Relaxed structures: Mg7Sn

In Mg7Sn, one Sn atom in 9 was replaced by Al, In or Bi. All runs used one cell of 72 atoms, in which the atoms and the lattice relaxed.

Mg7Sn (I4/mmm), relaxed in HSE06:
{"group": "I4/mmm", "cell": {"a": 4.472, "c": 18.239}, "sites": [["Mg", "2a", 0, 0, 0], ["Mg", "4e", 0, 0, 0.2479], ["Mg", "8g", 0, 0.5, 0.1234], ["Sn", "2b", 0, 0, 0.5]]}

Mg7Sn (I4/mmm), relaxed in HSEsol:
{"group": "I4/mmm", "cell": {"a": 4.444, "c": 18.141}, "sites": [["Mg", "2a", 0, 0, 0], ["Mg", "4e", 0, 0, 0.2479], ["Mg", "8g", 0, 0.5, 0.1231], ["Sn", "2b", 0, 0, 0.5]]}

Al substituting for Sn in Mg7Sn (I4/mmm), 1 in 9, relaxed in r2SCAN:
{"group": "I4/mmm", "cell": {"a": 13.358, "c": 18.085}, "sites": [["Al", "2b", 0, 0, 0.5], ["Mg", "2a", 0, 0, 0], ["Mg", "4e", 0, 0, 0.2478], ["Mg", "8g", 0, 0.5, 0.1241], ["Mg", "8h", 0.1636, 0.1636, 0.5], ["Mg", "8i", 0, 0.3336, 0], ["Mg", "16m", 0.1665, 0.1665, 0.2522], ["Mg", "16n", 0, 0.164, 0.3785], ["Mg", "16n", 0, 0.1668, 0.1235], ["Mg", "16n", 0, 0.3327, 0.2484], ["Mg", "32o", 0.1663, 0.3328, 0.3765], ["Sn", "8h", 0.1672, 0.1672, 0], ["Sn", "8j", 0, 0.334, 0.5]]}

Al substituting for Sn in Mg7Sn (I4/mmm), 1 in 9, relaxed in PBEsol:
{"group": "I4/mmm", "cell": {"a": 13.376, "c": 17.974}, "sites": [["Al", "2b", 0, 0, 0.5], ["Mg", "2a", 0, 0, 0], ["Mg", "4e", 0, 0, 0.2477], ["Mg", "8g", 0, 0.5, 0.1241], ["Mg", "8h", 0.1637, 0.1637, 0.5], ["Mg", "8i", 0, 0.3336, 0], ["Mg", "16m", 0.1665, 0.1665, 0.2522], ["Mg", "16n", 0, 0.164, 0.3784], ["Mg", "16n", 0, 0.1668, 0.1234], ["Mg", "16n", 0, 0.3327, 0.2484], ["Mg", "32o", 0.1663, 0.3328, 0.3766], ["Sn", "8h", 0.1673, 0.1673, 0], ["Sn", "8j", 0, 0.3341, 0.5]]}

Al substituting for Sn in Mg7Sn (I4/mmm), 1 in 9, relaxed in HSE06:
{"group": "I4/mmm", "cell": {"a": 13.428, "c": 18.122}, "sites": [["Al", "2b", 0, 0, 0.5], ["Mg", "2a", 0, 0, 0], ["Mg", "4e", 0, 0, 0.2473], ["Mg", "8g", 0, 0.5, 0.1239], ["Mg", "8h", 0.1636, 0.1636, 0.5], ["Mg", "8i", 0, 0.3336, 0], ["Mg", "16m", 0.1665, 0.1665, 0.2525], ["Mg", "16n", 0, 0.1639, 0.3787], ["Mg", "16n", 0, 0.1668, 0.1233], ["Mg", "16n", 0, 0.3327, 0.2482], ["Mg", "32o", 0.1663, 0.3328, 0.3767], ["Sn", "8h", 0.1672, 0.1672, 0], ["Sn", "8j", 0, 0.3342, 0.5]]}

Al substituting for Sn in Mg7Sn (I4/mmm), 1 in 9, relaxed in HSEsol:
{"group": "I4/mmm", "cell": {"a": 13.346, "c": 18.027}, "sites": [["Al", "2b", 0, 0, 0.5], ["Mg", "2a", 0, 0, 0], ["Mg", "4e", 0, 0, 0.2474], ["Mg", "8g", 0, 0.5, 0.1236], ["Mg", "8h", 0.1637, 0.1637, 0.5], ["Mg", "8i", 0, 0.3336, 0], ["Mg", "16m", 0.1665, 0.1665, 0.2524], ["Mg", "16n", 0, 0.1641, 0.3788], ["Mg", "16n", 0, 0.1668, 0.1231], ["Mg", "16n", 0, 0.3327, 0.2481], ["Mg", "32o", 0.1663, 0.3328, 0.3769], ["Sn", "8h", 0.1672, 0.1672, 0], ["Sn", "8j", 0, 0.3342, 0.5]]}

In substituting for Sn in Mg7Sn (I4/mmm), 1 in 9, relaxed in r2SCAN:
{"group": "I4/mmm", "cell": {"a": 13.376, "c": 18.106}, "sites": [["In", "2b", 0, 0, 0.5], ["Mg", "2a", 0, 0, 0], ["Mg", "4e", 0, 0, 0.248], ["Mg", "8g", 0, 0.5, 0.1238], ["Mg", "8h", 0.1659, 0.1659, 0.5], ["Mg", "8i", 0, 0.3335, 0], ["Mg", "16m", 0.1666, 0.1666, 0.2522], ["Mg", "16n", 0, 0.1662, 0.3772], ["Mg", "16n", 0, 0.1665, 0.1237], ["Mg", "16n", 0, 0.3331, 0.2482], ["Mg", "32o", 0.1666, 0.3332, 0.3764], ["Sn", "8h", 0.1668, 0.1668, 0], ["Sn", "8j", 0, 0.3341, 0.5]]}

In substituting for Sn in Mg7Sn (I4/mmm), 1 in 9, relaxed in PBEsol:
{"group": "I4/mmm", "cell": {"a": 13.395, "c": 17.991}, "sites": [["In", "2b", 0, 0, 0.5], ["Mg", "2a", 0, 0, 0], ["Mg", "4e", 0, 0, 0.2479], ["Mg", "8g", 0, 0.5, 0.1238], ["Mg", "8h", 0.1658, 0.1658, 0.5], ["Mg", "8i", 0, 0.3335, 0], ["Mg", "16m", 0.1666, 0.1666, 0.2521], ["Mg", "16n", 0, 0.1662, 0.3772], ["Mg", "16n", 0, 0.1666, 0.1236], ["Mg", "16n", 0, 0.3331, 0.2482], ["Mg", "32o", 0.1666, 0.3332, 0.3764], ["Sn", "8h", 0.1668, 0.1668, 0], ["Sn", "8j", 0, 0.3341, 0.5]]}

In substituting for Sn in Mg7Sn (I4/mmm), 1 in 9, relaxed in HSE06:
{"group": "I4/mmm", "cell": {"a": 13.45, "c": 18.137}, "sites": [["In", "2b", 0, 0, 0.5], ["Mg", "2a", 0, 0, 0], ["Mg", "4e", 0, 0, 0.2475], ["Mg", "8g", 0, 0.5, 0.1236], ["Mg", "8h", 0.1659, 0.1659, 0.5], ["Mg", "8i", 0, 0.3336, 0], ["Mg", "16m", 0.1666, 0.1666, 0.2523], ["Mg", "16n", 0, 0.1663, 0.3773], ["Mg", "16n", 0, 0.1666, 0.1234], ["Mg", "16n", 0, 0.3331, 0.248], ["Mg", "32o", 0.1667, 0.3332, 0.3766], ["Sn", "8h", 0.1668, 0.1668, 0], ["Sn", "8j", 0, 0.3342, 0.5]]}

In substituting for Sn in Mg7Sn (I4/mmm), 1 in 9, relaxed in HSEsol:
{"group": "I4/mmm", "cell": {"a": 13.366, "c": 18.041}, "sites": [["In", "2b", 0, 0, 0.5], ["Mg", "2a", 0, 0, 0], ["Mg", "4e", 0, 0, 0.2476], ["Mg", "8g", 0, 0.5, 0.1233], ["Mg", "8h", 0.1658, 0.1658, 0.5], ["Mg", "8i", 0, 0.3335, 0], ["Mg", "16m", 0.1666, 0.1666, 0.2524], ["Mg", "16n", 0, 0.1662, 0.3777], ["Mg", "16n", 0, 0.1665, 0.1232], ["Mg", "16n", 0, 0.333, 0.248], ["Mg", "32o", 0.1667, 0.3333, 0.3768], ["Sn", "8h", 0.1668, 0.1668, 0], ["Sn", "8j", 0, 0.3342, 0.5]]}

Bi substituting for Sn in Mg7Sn (I4/mmm), 1 in 9, relaxed in r2SCAN:
{"group": "I4/mmm", "cell": {"a": 13.372, "c": 18.218}, "sites": [["Bi", "2b", 0, 0, 0.5], ["Mg", "2a", 0, 0, 0], ["Mg", "4e", 0, 0, 0.2486], ["Mg", "8g", 0, 0.5, 0.1235], ["Mg", "8h", 0.1695, 0.1695, 0.5], ["Mg", "8i", 0, 0.3331, 0], ["Mg", "16m", 0.1669, 0.1669, 0.2517], ["Mg", "16n", 0, 0.1665, 0.124], ["Mg", "16n", 0, 0.169, 0.3742], ["Mg", "16n", 0, 0.3339, 0.2478], ["Mg", "32o", 0.1661, 0.333, 0.124], ["Sn", "8h", 0.1663, 0.1663, 0], ["Sn", "8j", 0, 0.3325, 0.5]]}

Bi substituting for Sn in Mg7Sn (I4/mmm), 1 in 9, relaxed in PBEsol:
{"group": "I4/mmm", "cell": {"a": 13.37, "c": 18.149}, "sites": [["Bi", "2b", 0, 0, 0.5], ["Mg", "2a", 0, 0, 0], ["Mg", "4e", 0, 0, 0.2489], ["Mg", "8g", 0, 0.5, 0.1233], ["Mg", "8h", 0.1694, 0.1694, 0.5], ["Mg", "8i", 0, 0.3331, 0], ["Mg", "16m", 0.1669, 0.1669, 0.2515], ["Mg", "16n", 0, 0.1666, 0.1239], ["Mg", "16n", 0, 0.169, 0.3744], ["Mg", "16n", 0, 0.3339, 0.248], ["Mg", "32o", 0.1661, 0.333, 0.1239], ["Sn", "8h", 0.1662, 0.1662, 0], ["Sn", "8j", 0, 0.3326, 0.5]]}

Bi substituting for Sn in Mg7Sn (I4/mmm), 1 in 9, relaxed in HSE06:
{"group": "I4/mmm", "cell": {"a": 13.422, "c": 18.299}, "sites": [["Bi", "2b", 0, 0, 0.5], ["Mg", "2a", 0, 0, 0], ["Mg", "4e", 0, 0, 0.2487], ["Mg", "8g", 0, 0.5, 0.1231], ["Mg", "8h", 0.1694, 0.1694, 0.5], ["Mg", "8i", 0, 0.3331, 0], ["Mg", "16m", 0.1669, 0.1669, 0.2518], ["Mg", "16n", 0, 0.1666, 0.1237], ["Mg", "16n", 0, 0.169, 0.3744], ["Mg", "16n", 0, 0.3338, 0.2478], ["Mg", "32o", 0.1662, 0.333, 0.1236], ["Sn", "8h", 0.1664, 0.1664, 0], ["Sn", "8j", 0, 0.3324, 0.5]]}

Bi substituting for Sn in Mg7Sn (I4/mmm), 1 in 9, relaxed in HSEsol:
{"group": "I4/mmm", "cell": {"a": 13.342, "c": 18.195}, "sites": [["Bi", "2b", 0, 0, 0.5], ["Mg", "2a", 0, 0, 0], ["Mg", "4e", 0, 0, 0.2487], ["Mg", "8g", 0, 0.5, 0.1229], ["Mg", "8h", 0.1694, 0.1694, 0.5], ["Mg", "8i", 0, 0.3331, 0], ["Mg", "16m", 0.1669, 0.1669, 0.2519], ["Mg", "16n", 0, 0.1665, 0.1234], ["Mg", "16n", 0, 0.1691, 0.3747], ["Mg", "16n", 0, 0.3338, 0.2477], ["Mg", "32o", 0.1662, 0.333, 0.1234], ["Sn", "8h", 0.1664, 0.1664, 0], ["Sn", "8j", 0, 0.3324, 0.5]]}
